Relaxed structures: UCoSn

Films of UCoSn with (10-10) faces were cut to different thicknesses. Each has the bulk's composition, and bare surfaces. Indices refer to the conventional cell of the ordered crystal (P-62m). The in-plane lattice was held at the bulk's, and all atoms relaxed.

UCoSn (P-62m), spin-polarized, relaxed in PBEsol:
{"group": "P-62m", "cell": {"a": 6.929, "c": 3.995}, "sites": [["Co", "1b", 0, 0, 0.5], ["Co", "2c", "1/3", "2/3", 0], ["Sn", "3f", 0, 0.251, 0], ["U", "3g", 0, 0.5815, 0.5]]}

The (10-10) surface of UCoSn (P-62m), 6.0 Å film, spin-polarized, relaxed in PBEsol (doubtful):
9
Lattice="3.9952 0 0 0 6.9288 0 0 0 18.0241" pbc="T T F"
U 1.998 5.37 6.702
Sn 0 2.56 7.025
Co 0 6.828 7.281
U 1.998 0.74 9.012
Co 1.998 2.959 9.012
Sn 0 4.892 9.012
Co 0 6.828 10.743
Sn 0 2.56 10.999
U 1.998 5.37 11.322

The (10-10) surface of UCoSn (P-62m), 12.0 Å film, spin-polarized, relaxed in PBEsol:
18
Lattice="3.9952 0 0 0 6.9288 0 0 0 24.0259" pbc="T T F"
U 1.998 5.247 6.814
Sn 0 2.622 7.12
Co 0 6.875 7.33
U 1.998 0.606 8.885
Co 1.998 3.433 8.931
Sn 0 5.151 9.208
Sn 0 2.511 10.397
Co 0 6.891 11.148
U 1.998 4.773 11.652
U 1.998 1.308 12.374
Co 0 3.427 12.878
Sn 0 5.975 13.629
Sn 0 1.687 14.818
U 1.998 4.071 15.141
Co 1.998 6.897 15.095
Co 0 3.411 16.696
Sn 0 6.086 16.906
U 1.998 1.783 17.212
